Relaxed structures: Cs2MoO2S2

Films of Cs2MoO2S2 with (001) faces were cut to different thicknesses. Each has the bulk's composition, and bare surfaces. The in-plane lattice was held at the bulk's, and all atoms relaxed.

Cs2MoO2S2 (C2/c), relaxed in HSE06 (VASP):
{"group": "C2/c", "cell": {"a": 12.337, "b": 7.705, "c": 10.677, "beta": 123.01}, "sites": [["Cs", "8f", 0.2117, 0.0543, 0.8289], ["Mo", "4e", 0, 0.424, 0.25], ["O", "8f", 0.1372, 0.4477, 0.8228], ["S", "8f", 0.0195, 0.2564, 0.4293]]}

Cs2MoO2S2 (C2/c), relaxed in PBEsol (GPAW):
{"group": "C2/c", "cell": {"a": 11.899, "b": 7.592, "c": 10.196, "beta": 121.31}, "sites": [["Cs", "8f", 0.2069, 0.0524, 0.8306], ["Mo", "4e", 0, 0.4248, 0.25], ["O", "8f", 0.1406, 0.4456, 0.822], ["S", "8f", 0.0186, 0.2544, 0.4368]]}

Cs2MoO2S2 (C2/c), relaxed in LDA (SIESTA) (doubtful: it relaxed to a cell whose proportions differ from the given one's by over 8%):
{"group": "C2/c", "cell": {"a": 11.323, "b": 7.461, "c": 9.402, "beta": 116.8}, "sites": [["Cs", "8f", 0.1966, 0.0549, 0.8384], ["Mo", "4e", 0, 0.4245, 0.25], ["O", "8f", 0.1448, 0.4456, 0.8192], ["S", "8f", 0.0109, 0.2509, 0.4457]]}

The (001) surface of Cs2MoO2S2 (C2/c), 4.4 Å film, relaxed in HSE06 (VASP):
7
Lattice="7.2708 -0.0653 0 -3.1304 6.5628 0 0 0 16.2515" pbc="T T F"
S 0.45 2.079 6.462
Cs 3.992 1.453 7.147
O 0.013 5.099 7.696
Mo 0.623 3.524 8.126
O 2.307 3.637 8.555
Cs -2.678 5.703 9.104
S -0.614 2.757 9.79

The (001) surface of Cs2MoO2S2 (C2/c), 4.4 Å film, relaxed in PBEsol (GPAW):
7
Lattice="7.0578 0.0041 0 -2.9774 6.399 0 0 0 16.2515" pbc="T T F"
S 0.485 1.983 6.473
Cs 3.938 1.462 7.168
O 0.03 5.026 7.675
Mo 0.633 3.451 8.126
O 2.316 3.569 8.577
Cs -2.566 5.607 9.083
S -0.635 2.696 9.779

The (001) surface of Cs2MoO2S2 (C2/c), 4.4 Å film, relaxed in r2SCAN (VASP):
7
Lattice="7.1258 0.0424 0 -2.9714 6.4768 0 0 0 16.2515" pbc="T T F"
S 0.486 2.059 6.452
Cs 3.992 1.473 7.143
O 0.049 5.096 7.695
Mo 0.659 3.507 8.126
O 2.358 3.625 8.557
Cs -2.592 5.668 9.109
S -0.581 2.739 9.8

The (001) surface of Cs2MoO2S2 (C2/c), 4.4 Å film, relaxed in LDA (SIESTA):
7
Lattice="6.7813 0.1023 0 -2.7716 6.1899 0 0 0 16.2515" pbc="T T F"
S 0.52 1.894 6.497
Cs 3.873 1.434 7.243
O 0.042 4.956 7.664
Mo 0.658 3.373 8.126
O 2.354 3.483 8.588
Cs 4.325 5.57 9.009
S -0.623 2.622 9.754

The (001) surface of Cs2MoO2S2 (C2/c), 8.7 Å film, relaxed in HSE06 (VASP):
14
Lattice="7.2708 -0.0653 0 -3.1304 6.5628 0 0 0 20.6082" pbc="T T F"
S 0.559 1.924 6.424
Cs 4.008 1.308 7.332
O -0.022 4.954 7.448
Mo 0.589 3.439 8.018
O 2.225 3.626 8.594
Cs -2.632 5.782 8.895
S -0.719 2.725 9.67
S 3.372 0.152 10.939
Cs 2.155 3.658 11.713
O -2.702 5.814 12.014
Mo -1.066 6.001 12.59
O -0.455 4.486 13.16
Cs 5.916 1.503 13.276
S 2.095 0.954 14.184

The (001) surface of Cs2MoO2S2 (C2/c), 8.7 Å film, relaxed in PBEsol (GPAW):
14
Lattice="7.0578 0.0041 0 -2.9774 6.399 0 0 0 20.6082" pbc="T T F"
S 0.442 1.853 6.512
Cs 3.856 1.331 7.394
O -0.112 4.904 7.495
Mo 0.513 3.399 8.084
O 2.172 3.584 8.609
Cs -2.611 5.697 8.969
S -0.759 2.709 9.779
S 3.362 0.134 10.829
Cs 2.236 3.546 11.639
O -2.547 5.658 11.999
Mo -0.888 5.843 12.525
O -0.263 4.338 13.113
Cs 5.804 1.516 13.214
S 2.161 0.99 14.097

The (001) surface of Cs2MoO2S2 (C2/c), 8.7 Å film, relaxed in r2SCAN (VASP):
14
Lattice="7.1258 0.0424 0 -2.9714 6.4768 0 0 0 20.6082" pbc="T T F"
S 0.429 1.929 6.471
Cs 3.886 1.358 7.339
O -0.118 4.981 7.485
Mo 0.509 3.46 8.064
O 2.181 3.643 8.588
Cs 4.459 5.816 8.952
S -0.758 2.759 9.765
S 3.401 0.14 10.843
Cs 2.339 3.602 11.656
O -2.509 5.733 12.02
Mo -0.837 5.916 12.544
O -0.21 4.395 13.123
Cs 5.883 1.584 13.27
S 2.214 0.97 14.137

The (001) surface of Cs2MoO2S2 (C2/c), 8.7 Å film, relaxed in LDA (SIESTA):
14
Lattice="6.7813 0.1023 0 -2.7716 6.1899 0 0 0 20.6082" pbc="T T F"
S 0.276 1.894 6.631
Cs 3.626 1.414 7.451
O -0.259 4.943 7.606
Mo 0.39 3.429 8.194
O 2.088 3.574 8.665
Cs 4.113 5.736 9.063
S -0.849 2.729 9.896
S 3.389 0.076 10.712
Cs 2.437 3.361 11.545
O -2.32 5.421 11.943
Mo -0.622 5.565 12.414
O 0.028 4.052 13.002
Cs 5.696 1.493 13.157
S 2.264 0.911 13.977

The (001) surface of Cs2MoO2S2 (C2/c), 13.1 Å film, relaxed in HSE06 (VASP):
21
Lattice="7.2708 -0.0653 0 -3.1304 6.5628 0 0 0 24.9649" pbc="T T F"
S 0.655 1.944 6.339
Cs 4.093 1.321 7.241
O 0.089 4.97 7.384
Mo 0.682 3.445 7.949
O 2.316 3.613 8.539
Cs -2.566 5.769 8.762
S -0.645 2.727 9.58
S 3.429 0.08 10.872
Cs 2.211 3.656 11.711
O -2.669 5.828 11.843
Mo -1.062 5.974 12.482
O -0.517 4.456 13.122
Cs 5.854 1.334 13.254
S 2.099 0.927 14.093
S 3.089 4.916 15.385
Cs -0.613 4.525 16.203
O 5.771 1.411 16.426
Mo 3.179 6.422 17.016
O 0.671 0.031 17.581
Cs 2.943 2.053 17.724
S 1.83 5.763 18.626

The (001) surface of Cs2MoO2S2 (C2/c), 13.1 Å film, relaxed in PBEsol (GPAW):
21
Lattice="7.0578 0.0041 0 -2.9774 6.399 0 0 0 24.9649" pbc="T T F"
S 0.527 1.918 6.495
Cs 3.921 1.384 7.39
O -0.011 4.959 7.514
Mo 0.585 3.437 8.094
O 2.237 3.599 8.653
Cs -2.575 5.715 8.884
S -0.722 2.738 9.755
S 3.346 0.139 10.85
Cs 2.227 3.589 11.731
O -2.589 5.721 11.868
Mo -0.967 5.855 12.482
O -0.403 4.328 13.097
Cs 5.665 1.399 13.234
S 2.065 0.955 14.115
S 3.162 4.765 15.21
Cs -0.415 4.339 16.081
O 5.67 1.411 16.312
Mo 3.243 6.245 16.871
O -2.183 6.343 17.451
Cs 2.951 2.002 17.574
S 1.891 5.55 18.47

The (001) surface of Cs2MoO2S2 (C2/c), 13.1 Å film, relaxed in r2SCAN (VASP):
21
Lattice="7.1258 0.0424 0 -2.9714 6.4768 0 0 0 24.9649" pbc="T T F"
S 0.423 2.04 6.445
Cs 3.871 1.454 7.321
O -0.1 5.08 7.5
Mo 0.502 3.543 8.065
O 2.171 3.7 8.606
Cs 4.419 5.883 8.865
S -0.789 2.832 9.74
S 3.362 0.176 10.836
Cs 2.316 3.672 11.715
O -2.57 5.828 11.881
Mo -0.931 5.958 12.482
O -0.356 4.417 13.084
Cs 5.724 1.5 13.249
S 2.113 0.972 14.129
S 3.302 4.808 15.225
Cs -0.287 4.299 16.1
O 5.81 1.381 16.359
Mo 3.401 6.279 16.9
O -2.077 6.34 17.465
Cs 3.056 1.973 17.644
S 2.072 5.572 18.52
